Crystal record: Rb3VF7 (P4/mbm)

The starting structure is that of Cs3NiF7 (P4/mbm), with Ni replaced by V, and Cs replaced by Rb.

VASP relaxed the atoms and the lattice in PBE+U, with PBE PAW potentials (F, V_pv, Rb_sv), a 520 eV cutoff, Gaussian smearing of 0.05 eV, U = 3.25 eV on V d and 3×3×4 k-points along the computed cell's own vectors. r2SCAN was run once at that geometry, with no U, from the same starting spins. The spins are collinear and spin–orbit coupling is left out, so no moment has an orbital part. An atom's moment is the part within a sphere round it, so the atoms' moments needn't add up to the cell's. In a test, such moments on V to Ni lay typically 0.2 to 0.4 μB from measured ordered moments. In a test, a search of spin orders like the one below ended with antiparallel spins for three in four known antiferromagnets, and with parallel ones for seven in eight ferromagnets.

Computing times, on virtual CPUs of a shared server
Method | k-points | Work | Runs | Total CPU time
PBE+U (VASP) | 3×3×4 | 1 cell of 22 atoms, relaxed | 4 | 1.8 h
r2SCAN (VASP) | 3×3×4 | 1 cell of 22 atoms, fixed geometry | 1 | 80 min
A total includes any relaxation, mostly from another method's geometry, and further runs for band edges, spin states, other properties or references, whose cells and meshes can differ.

The PBE+U formation energy is against the pure elements, each relaxed by the same method but with no U on V. It includes the fitted corrections of Wang et al. (2021) that the Materials Project uses: −0.462 eV for each F and −1.700 eV for each V. In a test on known compounds, such values lay typically 0.05 eV per atom from measured enthalpies, and over 0.18 in one case of ten. It doesn't show whether the crystal is stable against other compounds.

The crystal is tetragonal (P4/mbm). Its 22-atom cell in JSON:
{"lattice_angstrom": [[8.3315, 0.0, 0.0], [0.0, 8.3315, 0.0], [0.0, 0.0, 5.9644]], "species": ["F", "F", "F", "F", "F", "F", "F", "F", "F", "F", "F", "F", "F", "F", "V", "V", "Rb", "Rb", "Rb", "Rb", "Rb", "Rb"], "fractional": [[0.3877, 0.8877, 0.7776], [0.6123, 0.1123, 0.7776], [0.1123, 0.3877, 0.7776], [0.8877, 0.6123, 0.7776], [0.3877, 0.8877, 0.2224], [0.8877, 0.6123, 0.2224], [0.1123, 0.3877, 0.2224], [0.6123, 0.1123, 0.2224], [0.0, 0.0, 0.5], [0.5, 0.5, 0.5], [0.839, 0.339, 0.0], [0.339, 0.161, 0.0], [0.661, 0.839, 0.0], [0.161, 0.661, 0.0], [0.0, 0.5, 0.0], [0.5, 0.0, 0.0], [0.1931, 0.6931, 0.5], [0.6931, 0.8069, 0.5], [0.3069, 0.1931, 0.5], [0.8069, 0.3069, 0.5], [0.5, 0.5, 0.0], [0.0, 0.0, 0.0]]}

Spin moments in μB, in the same order of atoms:
PBE+U: −0.01 −0.01 −0.01 −0.01 −0.01 −0.01 −0.01 −0.01 0.00 0.00 0.01 0.01 0.01 0.01 0.98 0.98 0.00 0.00 0.00 0.00 0.00 0.00
r2SCAN: −0.01 −0.01 −0.01 −0.01 −0.01 −0.01 −0.01 −0.01 0.00 0.00 0.01 0.01 0.01 0.01 0.96 0.96 0.00 0.00 0.00 0.00 0.00 0.00

Net spin moment of the 22-atom cell: PBE+U gives 2.00 μB, r2SCAN gives 2.01 μB
Formation energy: PBE+U gives −3.124 eV/atom
Volume: PBE+U gives 18.82 Å³ per atom

In PBE+U the state given has parallel spins, and a gap at the computed k-points. Its spins started with sizes of 3 μB on V. The crystal was first relaxed from a start with parallel spins, and one other pattern of signs was then tried at that geometry. The first state is the one given. The other had antiparallel spins that cancel, and lay within 1 meV per atom of V of it, above or below. So small a difference leaves the true order open. The relaxation kept the symmetry of the atoms and their starting spins. Any distortions of under 0.02 Å were then averaged out.